Computed properties of RuPd2NiGe2 (P-4m2)

The starting structure is that of PdNiGe (P4/nmm), with 1/2 of the Ni replaced by Ru in one ordered arrangement.

Quantum ESPRESSO relaxed the cell in PBEsol, with GBRV 1.5 ultrasoft PBEsol pseudopotentials, cutoffs of 45 Ry for the orbitals and 360 Ry for the density, and Gaussian smearing of 0.1 eV. A copy was also relaxed with the machine-learned potential MACE-MPA-0.

Computing times, on virtual CPUs of a shared Intel Xeon (Granite Rapids) server
Method | k-points | One run
PBEsol (Quantum ESPRESSO) | 10×10×6 | 1.7 min on 6 CPUs
r2SCAN (our DFT code) | 10×10×6 | not given
MACE-MPA-0 | n/a | under 1 s on 1 CPU
One run is the wall time to compute the 6-atom cell from scratch, at fixed geometry with those k-points, plus any analysis of its bands, orbitals and charges, which differs between methods.

The density of states is a broadened average over interpolated bands, and can be 20% or more from the value at the Fermi level itself. The properties listed below are for a state with no moment on Ni.

Formation energy (eV/atom): PBEsol gives −0.333, MACE-MPA-0 gives −0.339
Volume per atom (Å³): PBEsol gives 14.10, MACE-MPA-0 gives 14.77
Bulk modulus (GPa): MACE-MPA-0 gives 148
Density of states at E_F (states/eV per atom): PBEsol gives 0.76
Shear modulus (GPa): MACE-MPA-0 gives 33
Highest phonon at Γ (cm⁻¹): MACE-MPA-0 gives 259

It has no band gap in PBEsol, and the states at the Fermi level are mainly Ru d and Ni d.

At 0 K, PBEsol in our DFT code finds no imaginary vibration at the zone centre.

The crystal is tetragonal (P-4m2). Its primitive cell in JSON:
{"lattice_angstrom": [[3.6331, 0.0, 0.0], [0.0, 3.6331, 0.0], [0.0, 0.0, 6.4116]], "species": ["Ni", "Ge", "Ge", "Ru", "Pd", "Pd"], "fractional": [[0.5, 0.5, 0.0], [0.5, 0.0, 0.2494], [0.0, 0.5, 0.7506], [0.0, 0.0, 0.0], [0.5, 0.0, 0.6297], [0.0, 0.5, 0.3703]]}